Relaxed structures: MoFeAl

Films of MoFeAl with (100) faces were cut to different thicknesses. Each has the bulk's composition, and bare surfaces. The in-plane lattice was held at the bulk's, and all atoms relaxed.

The (100) surface of MoFeAl (I4mm), 4.2 Å film, relaxed in PBEsol (VASP) (doubtful):
9
Lattice="9.6136 0 0 0 2.8325 0 0 0 15.8325" pbc="T T F"
Al 4.884 1.416 6.219
Fe 7.527 1.416 6.44
Mo 1.846 1.416 6.829
Fe 3.807 0 7.916
Mo 6.497 0 7.916
Al 9.251 0 7.916
Mo 1.846 1.416 9.003
Fe 7.527 1.416 9.393
Al 4.884 1.416 9.614

The (100) surface of MoFeAl (I4mm), 5.7 Å film, relaxed in PBEsol (VASP) (doubtful):
12
Lattice="9.6136 0 0 0 2.8325 0 0 0 17.2488" pbc="T T F"
Al 4.919 1.416 6.433
Mo 2.036 1.416 6.582
Fe 7.369 1.416 6.674
Al 9.309 0 7.369
Fe 3.584 0 7.917
Mo 6.43 0 8.277
Mo 1.623 1.416 8.972
Fe 8.391 1.416 9.332
Al 4.502 1.416 9.88
Fe 2.562 0 10.574
Mo 6.843 0 10.667
Al 0.112 0 10.816

The (100) surface of MoFeAl (I4mm), 7.1 Å film, relaxed in PBEsol (VASP) (doubtful):
15
Lattice="9.6136 0 0 0 2.8325 0 0 0 18.6651" pbc="T T F"
Al 4.73 1.416 6.458
Mo 1.701 1.416 6.662
Fe 7.96 1.416 6.692
Fe 3.305 0 7.874
Mo 6.506 0 7.853
Al 9.449 0 7.936
Mo 1.781 1.416 9.333
Al 4.712 1.416 9.333
Fe 7.92 1.416 9.333
Al 9.449 0 10.729
Fe 3.305 0 10.791
Mo 6.506 0 10.812
Mo 1.701 1.416 12.003
Fe 7.96 1.416 11.974
Al 4.73 1.416 12.207
